Relaxed structures: CdCO3

Superlattices of CdCO3 and ZnCO3 were built with (0001) interfaces. Each has n planes of Cd and then n of Zn, and n was varied. Each stands free: its atoms and lattice relaxed, so the two kinds of layer share one in-plane lattice. The two pure crystals are given unstrained, in the same structure.

ZnCdC2O6 (R-3), 1 + 1 superlattice, relaxed in PBEsol (Quantum ESPRESSO):
{"group": "R-3", "cell": {"a": 4.797, "c": 15.572}, "sites": [["C", "6c", 0, 0, 0.2446], ["Cd", "3a", 0, 0, 0], ["O", "18f", 0.023, 0.743, 0.2453], ["Zn", "3b", 0, 0, 0.5]]}
